Relaxed structures: AgSbSeTe

In AgSbSeTe, every Ag atom was replaced by Li, Cu or Au. Each began in the structure of AgSbSeTe, and the atoms and the lattice relaxed within its symmetry.

AuSbSeTe (P3m1), held on the lattice of AgSbSeTe, relaxed in PBE (Quantum ESPRESSO):
{"group": "P3m1", "cell": {"a": 4.237, "c": 6.927}, "sites": [["Au", "1a", 0, 0, 0.4896], ["Sb", "1a", 0, 0, 0.0153], ["Se", "1b", "1/3", "2/3", 0.263], ["Te", "1c", "2/3", "1/3", 0.7321]]}
